Relaxed structures: MnPd4Zn

One point defect at a time was put into MnPd4Zn: Pd vacancy (next to 1 Mn, 8 Pd and 4 Zn); Zn-on-Pd antisite (next to 1 Mn, 8 Pd and 4 Zn); Mn-on-Pd antisite (next to 2 Mn, 8 Pd and 3 Zn). The perfect cell has 24 atoms. Its lattice was held, and the atoms relaxed.

A neutral Pd vacancy (next to 1 Mn, 8 Pd and 4 Zn) in MnPd4Zn (P21/m), 24-atom cell, spin-polarized, not the ground state, relaxed in PBE:
23
Lattice="-5.4324 -4.1498 -0.1118 5.4324 -4.1498 0.1118 0.1662 -4.1498 7.9704" pbc="T T T"
Pd -3.581 -5.191 0.507
Pd 1.852 -5.183 0.619
Mn -0.904 -5.204 0.772
Mn 4.528 -5.171 0.884
Pd 0.359 -3.112 1.799
Pd 0.359 -7.262 1.946
Pd -2.359 -3.112 2.095
Pd -2.374 -7.262 2.18
Zn -3.684 -5.086 3.181
Zn 1.748 -5.288 3.293
Pd -0.893 -5.145 3.414
Pd 4.539 -5.23 3.526
Pd 0.997 -3.112 4.533
Zn -1.484 -7.262 4.735
Zn 3.722 -7.262 4.866
Pd 2.544 -9.372 5.823
Pd 2.544 -5.152 5.823
Pd -0.161 -9.346 6.105
Pd -0.161 -5.178 6.105
Mn -4.34 -7.262 7.117
Mn 1.102 -7.262 7.066
Pd -1.646 -7.262 7.345
Pd 3.726 -7.262 7.471

A neutral Zn-on-Pd antisite (next to 1 Mn, 8 Pd and 4 Zn) in MnPd4Zn (P21/m), 24-atom cell, spin-polarized, not the ground state, relaxed in PBE:
24
Lattice="-5.4324 -4.1498 -0.1118 5.4324 -4.1498 0.1118 0.1662 -4.1498 7.9704" pbc="T T T"
Pd -3.555 -5.181 0.477
Pd 1.878 -5.194 0.589
Mn -0.884 -5.189 0.792
Mn 4.549 -5.186 0.904
Pd 0.441 -7.262 1.905
Pd 0.4 -3.112 1.87
Pd -2.285 -7.262 2.102
Pd -2.291 -3.112 2.167
Zn -3.558 -5.213 3.073
Zn 1.874 -5.162 3.185
Pd -0.783 -9.29 3.439
Pd -0.783 -5.234 3.439
Zn 0.872 -7.262 4.563
Pd 0.996 -3.112 4.576
Zn -1.819 -7.262 4.759
Zn 3.848 -7.262 4.837
Pd 2.453 -9.223 5.775
Pd 2.453 -5.302 5.775
Pd -0.231 -9.287 6.135
Pd -0.231 -5.237 6.135
Mn -4.392 -7.262 7.083
Mn 1.041 -7.262 7.262
Pd -1.741 -7.262 7.353
Pd 3.743 -7.262 7.448

A neutral Mn-on-Pd antisite (next to 2 Mn, 8 Pd and 3 Zn) in MnPd4Zn (P21/m), 24-atom cell, spin-polarized, not the ground state, relaxed in PBE:
24
Lattice="-5.4324 -4.1498 -0.1118 5.4324 -4.1498 0.1118 0.1662 -4.1498 7.9704" pbc="T T T"
Pd -3.485 -5.171 0.547
Mn -0.795 -5.254 0.722
Pd 1.947 -5.204 0.659
Mn 4.638 -5.12 0.834
Pd 0.321 -3.112 1.802
Pd 0.416 -7.262 1.903
Mn -2.354 -3.112 2.048
Pd -2.338 -7.262 2.148
Zn -3.697 -5.232 3.139
Zn 1.736 -5.142 3.251
Pd -0.952 -5.123 3.372
Pd 4.481 -5.252 3.483
Pd 1.029 -7.262 4.563
Pd 0.926 -3.112 4.565
Zn -1.657 -7.262 4.737
Zn 3.726 -7.262 4.919
Pd 2.497 -9.372 5.855
Pd 2.497 -5.152 5.855
Pd -0.208 -9.323 6.09
Pd -0.208 -5.201 6.09
Mn -4.321 -7.262 7.092
Mn 1.104 -7.262 7.189
Pd -1.633 -7.262 7.418
Pd 3.758 -7.262 7.475
